Relaxed structures: Ge7Si5

One point defect at a time was put into Ge7Si5: Ge vacancy (site 2 of 7); Ge vacancy (site 4 of 7). The perfect cell has 48 atoms. Its lattice was held, and the atoms relaxed.

A neutral Ge vacancy (site 2 of 7) in Ge7Si5 (P3m1), 48-atom cell, spin-polarized, relaxed in r2SCAN (VASP):
{"group": "P3m1", "cell": {"a": 7.837, "c": 19.439}, "sites": [["Ge", "1a", 0, 0, 0.2995], ["Ge", "1a", 0, 0, 0.5239], ["Ge", "1a", 0, 0, 0.9779], ["Ge", "1b", "1/3", "2/3", 0.0228], ["Ge", "1b", "1/3", "2/3", 0.4778], ["Ge", "1b", "1/3", "2/3", 0.8114], ["Ge", "3d", 0.331, 0.1655, 0.4763], ["Ge", "3d", 0.3334, 0.1667, 0.0252], ["Ge", "3d", 0.3337, 0.1669, 0.8118], ["Ge", "3d", 0.5002, 0.0004, 0.9783], ["Ge", "3d", 0.5002, 0.0005, 0.1871], ["Ge", "3d", 0.5005, 0.0009, 0.5226], ["Ge", "3d", 0.5006, 0.0011, 0.3139], ["Si", "1a", 0, 0, 0.648], ["Si", "1a", 0, 0, 0.8537], ["Si", "1b", "1/3", "2/3", 0.1467], ["Si", "1b", "1/3", "2/3", 0.3541], ["Si", "1b", "1/3", "2/3", 0.6861], ["Si", "3d", 0.0005, 0.5002, 0.8539], ["Si", "3d", 0.3235, 0.1617, 0.1491], ["Si", "3d", 0.3253, 0.1627, 0.3516], ["Si", "3d", 0.3337, 0.1669, 0.6869], ["Si", "3d", 0.5003, 0.0005, 0.6472]]}

A neutral Ge vacancy (site 2 of 7) in Ge7Si5 (P3m1), 48-atom cell, spin-polarized, relaxed in PBEsol (GPAW):
{"group": "P3m1", "cell": {"a": 7.849, "c": 19.455}, "sites": [["Ge", "1a", 0, 0, 0.2932], ["Ge", "1a", 0, 0, 0.5237], ["Ge", "1a", 0, 0, 0.9767], ["Ge", "1b", "1/3", "2/3", 0.0252], ["Ge", "1b", "1/3", "2/3", 0.4763], ["Ge", "1b", "1/3", "2/3", 0.8127], ["Ge", "3d", 0.3282, 0.1641, 0.029], ["Ge", "3d", 0.3296, 0.1648, 0.4744], ["Ge", "3d", 0.3348, 0.1674, 0.812], ["Ge", "3d", 0.5003, 0.0006, 0.3112], ["Ge", "3d", 0.5006, 0.0013, 0.5213], ["Ge", "3d", 0.5013, 0.0025, 0.9808], ["Ge", "3d", 0.5037, 0.0075, 0.1838], ["Si", "1a", 0, 0, 0.6483], ["Si", "1a", 0, 0, 0.853], ["Si", "1b", "1/3", "2/3", 0.1495], ["Si", "1b", "1/3", "2/3", 0.3525], ["Si", "1b", "1/3", "2/3", 0.6862], ["Si", "3d", 0.2894, 0.1447, 0.1548], ["Si", "3d", 0.3249, 0.1625, 0.3491], ["Si", "3d", 0.3344, 0.1672, 0.6865], ["Si", "3d", 0.5002, 0.0004, 0.6468], ["Si", "3d", 0.5002, 0.0004, 0.8556]]}

A neutral Ge vacancy (site 4 of 7) in Ge7Si5 (P3m1), 48-atom cell, spin-polarized, relaxed in r2SCAN (VASP):
{"group": "P3m1", "cell": {"a": 7.837, "c": 19.439}, "sites": [["Ge", "1a", 0, 0, 0.1869], ["Ge", "1a", 0, 0, 0.3138], ["Ge", "1a", 0, 0, 0.9758], ["Ge", "1b", "1/3", "2/3", 0.0214], ["Ge", "1b", "1/3", "2/3", 0.4806], ["Ge", "1b", "1/3", "2/3", 0.8101], ["Ge", "3d", 0.0004, 0.5002, 0.1881], ["Ge", "3d", 0.3057, 0.1528, 0.4827], ["Ge", "3d", 0.3323, 0.1662, 0.8093], ["Ge", "3d", 0.3337, 0.1669, 0.0218], ["Ge", "3d", 0.5002, 0.0004, 0.9754], ["Ge", "3d", 0.5002, 0.0005, 0.3158], ["Ge", "3d", 0.5017, 0.0035, 0.5223], ["Si", "1a", 0, 0, 0.6451], ["Si", "1a", 0, 0, 0.852], ["Si", "1b", "1/3", "2/3", 0.1458], ["Si", "1b", "1/3", "2/3", 0.3564], ["Si", "1b", "1/3", "2/3", 0.6856], ["Si", "3d", 0.0007, 0.5003, 0.6464], ["Si", "3d", 0.3317, 0.1659, 0.6839], ["Si", "3d", 0.3322, 0.1661, 0.3579], ["Si", "3d", 0.334, 0.167, 0.1458], ["Si", "3d", 0.5002, 0.0003, 0.8514]]}

A neutral Ge vacancy (site 4 of 7) in Ge7Si5 (P3m1), 48-atom cell, spin-polarized, relaxed in PBEsol (GPAW):
{"group": "P3m1", "cell": {"a": 7.849, "c": 19.455}, "sites": [["Ge", "1a", 0, 0, 0.1867], ["Ge", "1a", 0, 0, 0.3137], ["Ge", "1a", 0, 0, 0.976], ["Ge", "1b", "1/3", "2/3", 0.0214], ["Ge", "1b", "1/3", "2/3", 0.4828], ["Ge", "1b", "1/3", "2/3", 0.8085], ["Ge", "3d", 0.2795, 0.1397, 0.4875], ["Ge", "3d", 0.3304, 0.1652, 0.8073], ["Ge", "3d", 0.3344, 0.1672, 0.0218], ["Ge", "3d", 0.5001, 0.0001, 0.1901], ["Ge", "3d", 0.5003, 0.0006, 0.9747], ["Ge", "3d", 0.501, 0.0019, 0.3189], ["Ge", "3d", 0.505, 0.0099, 0.5197], ["Si", "1a", 0, 0, 0.6384], ["Si", "1a", 0, 0, 0.8515], ["Si", "1b", "1/3", "2/3", 0.1474], ["Si", "1b", "1/3", "2/3", 0.3583], ["Si", "1b", "1/3", "2/3", 0.6837], ["Si", "3d", 0.001, 0.5005, 0.6445], ["Si", "3d", 0.3281, 0.1641, 0.3609], ["Si", "3d", 0.3308, 0.1654, 0.6809], ["Si", "3d", 0.3351, 0.1676, 0.1466], ["Si", "3d", 0.5004, 0.0007, 0.8495]]}
